Relaxed structures: Ga2Al3P3Sb2

One point defect at a time was put into Ga2Al3P3Sb2: Ga-on-P antisite (next to 4 Al); P-on-Ga antisite; Sb vacancy. The perfect cell has 30 atoms. Its lattice was held, and the atoms relaxed.

A neutral Ga-on-P antisite (next to 4 Al) in Ga2Al3P3Sb2 (Imm2), 30-atom cell, spin-polarized, relaxed in r2SCAN:
30
Lattice="-4.0575 0 -5.7411 -8.115 0 5.7411 2.0288 10.1399 2.8705" pbc="T T T"
Sb -4.012 2.063 -4.301
Al -6.114 2.032 -2.733
Al -2.038 2.182 -2.539
P -10.032 0 -1.48
P -6.205 0 -1.478
P -6.11 4.062 -1.459
Ga -1.981 0 -1.41
P -2.02 4.205 -1.387
Sb -1.984 8.077 -1.431
Al -4.203 0 -0.258
Al -8.128 0 -0.075
Ga -8.114 4.244 -0.106
Ga -4.087 4.279 -0.133
Al -4.085 8.108 0.138
Al -0.009 7.958 0.332
Sb -4.074 2.104 1.34
P -8.103 6.06 1.436
P -4.082 6.078 1.411
Sb -8.148 2.129 1.473
P 0.009 5.935 1.483
Ga -2.058 5.861 2.738
Ga -10.122 5.948 2.78
Ga -6.086 5.896 2.764
Al -6.067 2.055 3.048
Sb -2.045 8.035 4.211
P -6.074 4.08 4.306
Sb -6.119 8.011 4.343
Al -7.933 0 5.561
Ga -8.093 4.192 5.65
Al -4.038 8.085 5.918

A neutral Ga-on-P antisite (next to 4 Al) in Ga2Al3P3Sb2 (Imm2), 30-atom cell, spin-polarized, relaxed in PBEsol (doubtful: it relaxed to a cell whose proportions differ from the given one's by over 8%):
30
Lattice="-4.0459 0 -5.7207 -8.0917 0 5.7207 2.0229 10.1151 2.8604" pbc="T T T"
Sb -3.994 2.058 -4.285
Al -6.101 2.026 -2.727
Al -2.037 2.18 -2.512
P -9.99 0 -1.482
P -6.199 0 -1.476
P -6.096 4.05 -1.453
Ga -1.964 0 -1.397
P -2.014 4.206 -1.373
Sb -1.971 8.057 -1.425
Al -4.188 0 -0.276
Al -8.106 0 -0.059
Ga -8.091 4.239 -0.11
Ga -4.08 4.278 -0.139
Al -4.078 8.089 0.133
Al -0.014 7.935 0.349
Sb -4.064 2.102 1.32
P -8.078 6.044 1.433
P -4.073 6.065 1.407
Sb -8.134 2.134 1.474
P 0.009 5.909 1.487
Ga -2.057 5.837 2.721
Ga -10.089 5.934 2.766
Ga -6.068 5.876 2.751
Al -6.047 2.052 3.036
Sb -2.041 8.013 4.181
P -6.055 4.071 4.293
Sb -6.111 7.981 4.335
Al -7.899 0 5.539
Ga -8.067 4.181 5.626
Al -4.024 8.063 5.896

A neutral P-on-Ga antisite in Ga2Al3P3Sb2 (Imm2), 30-atom cell, relaxed in r2SCAN:
30
Lattice="-4.0575 0 -5.7411 -8.115 0 5.7411 2.0288 10.1399 2.8705" pbc="T T T"
Sb -4.062 2.128 -4.339
Al -2.036 2.032 -2.692
Al -6.051 2.082 -2.632
P -2.041 4.082 -1.45
Sb -2.068 8.016 -1.461
P -6.048 0.028 -1.396
P -6.055 4.111 -1.356
Ga -8.122 4.297 -0.057
Ga -4.01 4.279 -0.049
Al -0.018 8.053 0.14
Al -4.024 8.118 0.26
Sb -8.127 2.077 1.398
P -8.349 6.118 1.401
P -0.032 6.053 1.427
P 0.003 10.107 1.404
Sb -4.017 2.125 1.458
P -3.895 6.086 1.52
P -5.999 5.779 2.693
Ga -10.237 5.885 2.731
Al -6.111 10.109 2.652
Ga -1.943 5.902 2.825
Al -1.992 10.129 2.773
Al -6.094 2.065 3.029
Sb -6.102 7.928 4.164
P -6.131 0.015 4.262
P -6.047 4.108 4.326
Sb -2.011 8.031 4.372
Ga -8.129 4.276 5.604
Al -4.132 8.085 5.896
Al -6.104 10.138 8.465

A neutral P-on-Ga antisite in Ga2Al3P3Sb2 (Imm2), 30-atom cell, relaxed in PBEsol (doubtful: it relaxed to a cell whose proportions differ from the given one's by over 8%):
30
Lattice="-4.0459 0 -5.7207 -8.0917 0 5.7207 2.0229 10.1151 2.8604" pbc="T T T"
Sb -4.061 2.122 -4.32
Al -2.035 2.024 -2.682
Al -6.042 2.08 -2.614
Sb -2.05 7.993 -1.469
P -6.029 0.032 -1.386
P -6.039 4.112 -1.354
P -2.04 4.065 -1.437
Al -4.009 0.001 -0.09
Ga -8.101 4.286 -0.078
Ga -4.002 4.298 -0.054
Al -0.014 8.034 0.145
Al -3.994 8.109 0.254
Sb -8.111 2.073 1.381
Sb -4.01 2.145 1.45
P -0.018 6.035 1.426
P -8.268 6.081 1.442
P 0.002 10.083 1.401
P -3.88 6.093 1.499
Al -6.091 10.07 2.645
P -6.041 5.759 2.658
Ga -10.201 5.855 2.733
Ga -1.939 5.888 2.8
Al -6.083 2.064 3.02
P -6.11 0.008 4.239
Sb -6.083 7.882 4.154
P -6.066 4.099 4.319
Sb -1.992 8.008 4.35
Al -8.105 -0.001 5.569
Ga -8.118 4.263 5.592
Al -4.099 8.051 5.881

A neutral Sb vacancy in Ga2Al3P3Sb2 (Imm2), 30-atom cell, relaxed in r2SCAN:
29
Lattice="-4.0575 0 -5.7411 -8.115 0 5.7411 2.0288 10.1399 2.8705" pbc="T T T"
Sb -3.796 2.118 -4.24
Al -6.062 2.047 -2.768
P -6.066 4.049 -1.472
P -1.974 0.037 -1.372
P -6.086 0.05 -1.446
P -1.964 4.023 -1.393
Sb -1.992 8.006 -1.379
Al -8.141 0.221 -0.205
Ga -8.145 4.043 -0.218
Al -4.061 0.071 -0.136
Ga -4.06 4.188 -0.109
Al -4.076 8.104 0.2
Al 0.041 8.128 0.261
P -8.146 5.915 1.378
P -4.064 6.05 1.419
Sb -4.294 2.116 1.511
P 0.039 6.07 1.486
Ga -6.106 5.919 2.734
Ga -10.115 5.849 2.819
Ga -2.036 5.905 2.758
Al -6.681 2.022 2.974
Al -9.614 2.022 3.053
P -6.178 4.049 4.247
Sb -6.109 8.177 4.249
P -6.138 0.016 4.278
Sb -2.035 8.052 4.28
Ga -8.087 4.263 5.689
Al -4.072 8.048 5.919
Al -6.051 10.133 8.553

A neutral Sb vacancy in Ga2Al3P3Sb2 (Imm2), 30-atom cell, relaxed in PBEsol (doubtful: it relaxed to a cell whose proportions differ from the given one's by over 8%):
29
Lattice="-4.0459 0 -5.7207 -8.0917 0 5.7207 2.0229 10.1151 2.8604" pbc="T T T"
Sb -3.748 2.119 -4.24
Al -6.008 2.038 -2.773
P -6.047 4.023 -1.469
P -6.092 0.074 -1.421
P -1.962 4.003 -1.375
Sb -1.981 7.972 -1.383
P -1.973 0.031 -1.349
Al -8.129 0.597 -0.159
Ga -8.128 3.707 -0.202
Al -4.066 0.091 -0.13
Ga -4.057 4.176 -0.114
Al -4.075 8.106 0.237
Al 0.075 8.109 0.272
P -8.13 5.791 1.327
P -4.058 6.038 1.413
Sb -4.287 2.124 1.533
P 0.044 6.048 1.485
Ga -6.111 5.934 2.722
Ga -10.063 5.804 2.796
Ga -2.037 5.872 2.752
Al -6.683 2.001 2.97
Al -9.581 2.003 3.054
P -6.164 4.04 4.21
Sb -6.093 8.292 4.159
P -6.096 0.004 4.26
Sb -2.043 8.028 4.256
Ga -8.054 4.258 5.653
Al -4.093 7.982 5.926
Al -6.013 10.109 8.513
